Crystal record: IrCoRhAl4 (Amm2)

This crystal was built from IrRh2Al4 (Cmmm) by replacing 50% of the Rh by Co in an ordered pattern.

The geometry is from r2SCAN (our DFT code, 500 eV cutoff) under symmetry constraints. Values from the hybrid HSE06 (our DFT code), the machine-learned potential MACE-MPA-0 and LDA (VASP) follow a separate relaxation.

Computing times, on virtual CPUs of a shared AMD EPYC server
Method | k-points | One run
r2SCAN (our DFT code) | 9×9×10 | 1.8 min on 1 CPU
LDA (VASP) | 9×9×10 | not given
OFR2 (VASP) | 9×9×10 | not given
SCAN (GPAW) | 9×9×10 | not given
HSE06 (our DFT code) | 7×7×8 | 77 s on 4 CPUs
MACE-MPA-0 | n/a | under 1 s on 1 CPU
PBEsol+DMFT (w2dynamics) | 10×8×8 | not given
One run is the wall time to compute the 7-atom cell from scratch, at fixed geometry with those k-points, plus any analysis of its bands, orbitals and charges, which differs between methods. DMFT's k-points and times are for primitive cells, which can have fewer atoms, and one run covers its bands and all the iterations of its loop.

The properties listed below are for a state with no moment on Co. HSE06 tends to make a metal's bands too wide and its moments too large, so a GGA is often nearer to measurement. The density of states is a broadened average over interpolated bands, and can be 20% or more from the value at the Fermi level itself.

Orthorhombic, Amm2 (No. 38), with a = 4.146 Å, b = 5.696 Å, c = 8.360 Å
Al 4e (1/2, 0.258, 0.254), 4d (0, 0.270, 0.498)
Co 2a (0, 0, 0.737)
Rh 2a (0, 0, 0.256)
Ir 2b (1/2, 0, 0.504)

At 0 K, PBEsol in our DFT code finds no imaginary vibration at the zone centre. Its r2SCAN energy of mixing from IrRh2Al4 and IrCo2Al4 in the Cmmm structure is +5 meV/atom.

Property | r2SCAN | HSE06 | MACE-MPA-0 | LDA
Formation energy (eV/atom) | −0.784 | −0.824 | −0.773 | −0.789
Volume per atom (Å³) | 14.10 | 13.98 | 14.43 | 13.79
Bulk modulus (GPa) | 179 | 181 | 168 | n/a
Density of states within 0.4 eV of E_F (states/eV per atom) | 0.38 | 0.29 | n/a | 0.41
Shear modulus (GPa) | 91 | 86 | 87 | n/a
Debye temperature from elasticity (K) | 470 | 457 | 460 | n/a

It has no band gap in r2SCAN. It has none in HSE06 either. Dynamical mean-field theory (PBEsol+DMFT in w2dynamics; U = 7.3 eV and J = 0.88 eV on Co d; U = 4.5 eV and J = 0.67 eV on Rh d) describes the paramagnet at 600 K. Such results depend on U and J. The paramagnet is a Fermi liquid. It has a mass enhancement of 1.2 and no large unscreened d moment.